Relaxed structures: AlGaCO

In AlGaCO at 20 GPa, every Ga atom was replaced by Sc or In. Each began in the structure of AlGaCO, and the atoms and the lattice relaxed at 20 GPa within its symmetry.

ScAlCO (R3m), at 20 GPa, relaxed in PBEsol:
{"group": "R3m", "cell": {"a": 3.133, "c": 16.427}, "sites": [["Al", "3a", 0, 0, 0.9943], ["C", "3a", 0, 0, 0.8848], ["O", "3a", 0, 0, 0.3709], ["Sc", "3a", 0, 0, 0.5]]}

AlInCO (R3m), at 20 GPa, relaxed in PBEsol:
{"group": "R3m", "cell": {"a": 3.317, "c": 15.642}, "sites": [["Al", "3a", 0, 0, 0.0004], ["C", "3a", 0, 0, 0.1184], ["In", "3a", 0, 0, 0.4946], ["O", "3a", 0, 0, 0.6366]]}
